Relaxed structures: Ti3VO8

Biaxial strain was applied to Ti3VO8 in the (100) plane. Positive strain is tensile. Indices refer to the conventional cell of the ordered crystal (C222). On the tetragonal axes of the simpler crystal in which Ti and V aren't told apart, (100) is of the type {110}. The atoms and the rest of the lattice relaxed, so that the only stress is the imposed one.

Ti3VO8 (C222), -0.75% biaxial strain in the (100) plane, spin-polarized, relaxed in r2SCAN (VASP) (doubtful: the cells may be in different spin or electronic states, so their differences needn't come from the stated change):
{"group": "C222", "cell": {"a": 5.391, "b": 9.412, "c": 5.301}, "sites": [["O", "4g", 0, 0.2093, 0], ["O", "4h", 0, 0.2947, 0.5], ["O", "8l", 0.2489, 0.4605, 0.747], ["Ti", "2a", 0, 0, 0], ["Ti", "4k", 0.25, 0.25, 0.7502], ["V", "2c", 0, 0.5, 0.5]]}

Ti3VO8 (C222), -0.75% biaxial strain in the (100) plane, spin-polarized, relaxed in PBEsol (VASP):
{"group": "C222", "cell": {"a": 5.364, "b": 9.391, "c": 5.282}, "sites": [["O", "4g", 0, 0.2089, 0], ["O", "4h", 0, 0.2941, 0.5], ["O", "8l", 0.2474, 0.4613, 0.7467], ["Ti", "2a", 0, 0, 0], ["Ti", "4k", 0.25, 0.25, 0.7497], ["V", "2c", 0, 0.5, 0.5]]}

Ti3VO8 (C222), -1.5% biaxial strain in the (100) plane, spin-polarized, relaxed in r2SCAN (VASP) (doubtful: the cells may be in different spin or electronic states, so their differences needn't come from the stated change):
{"group": "C222", "cell": {"a": 5.434, "b": 9.341, "c": 5.261}, "sites": [["O", "4g", 0, 0.2103, 0], ["O", "4h", 0, 0.2937, 0.5], ["O", "8l", 0.2489, 0.4614, 0.747], ["Ti", "2a", 0, 0, 0], ["Ti", "4k", 0.25, 0.25, 0.7502], ["V", "2c", 0, 0.5, 0.5]]}

Ti3VO8 (C222), -1.5% biaxial strain in the (100) plane, spin-polarized, relaxed in PBEsol (VASP):
{"group": "C222", "cell": {"a": 5.407, "b": 9.32, "c": 5.242}, "sites": [["O", "4g", 0, 0.2099, 0], ["O", "4h", 0, 0.2931, 0.5], ["O", "8l", 0.2474, 0.4623, 0.7468], ["Ti", "2a", 0, 0, 0], ["Ti", "4k", 0.25, 0.25, 0.7497], ["V", "2c", 0, 0.5, 0.5]]}

Ti3VO8 (C222), -2.25% biaxial strain in the (100) plane, spin-polarized, relaxed in r2SCAN (VASP) (doubtful: the cells may be in different spin or electronic states, so their differences needn't come from the stated change):
{"group": "C222", "cell": {"a": 5.476, "b": 9.27, "c": 5.221}, "sites": [["O", "4g", 0, 0.2113, 0], ["O", "4h", 0, 0.2928, 0.5], ["O", "8l", 0.2488, 0.4624, 0.7471], ["Ti", "2a", 0, 0, 0], ["Ti", "4k", 0.25, 0.25, 0.7502], ["V", "2c", 0, 0.5, 0.5]]}

Ti3VO8 (C222), -2.25% biaxial strain in the (100) plane, spin-polarized, relaxed in PBEsol (VASP):
{"group": "C222", "cell": {"a": 5.451, "b": 9.25, "c": 5.202}, "sites": [["O", "4g", 0, 0.211, 0], ["O", "4h", 0, 0.2922, 0.5], ["O", "8l", 0.2474, 0.4633, 0.7469], ["Ti", "2a", 0, 0, 0], ["Ti", "4k", 0.25, 0.25, 0.7498], ["V", "2c", 0, 0.5, 0.5]]}

Ti3VO8 (C222), -2.25% biaxial strain in the (100) plane, other dimensions held, spin-polarized, relaxed in r2SCAN (VASP) (doubtful: the cells may be in different spin or electronic states, so their differences needn't come from the stated change):
{"group": "C222", "cell": {"a": 5.349, "b": 9.27, "c": 5.221}, "sites": [["O", "4g", 0, 0.2113, 0], ["O", "4h", 0, 0.2931, 0.5], ["O", "8l", 0.249, 0.4624, 0.7471], ["Ti", "2a", 0, 0, 0], ["Ti", "4k", 0.25, 0.25, 0.7503], ["V", "2c", 0, 0.5, 0.5]]}

Ti3VO8 (C222), -2.25% biaxial strain in the (100) plane, other dimensions held, spin-polarized, relaxed in PBEsol (VASP):
{"group": "C222", "cell": {"a": 5.32, "b": 9.25, "c": 5.202}, "sites": [["O", "4g", 0, 0.2108, 0], ["O", "4h", 0, 0.2923, 0.5], ["O", "8l", 0.2474, 0.4634, 0.7467], ["Ti", "2a", 0, 0, 0], ["Ti", "4k", 0.25, 0.25, 0.7496], ["V", "2c", 0, 0.5, 0.5]]}
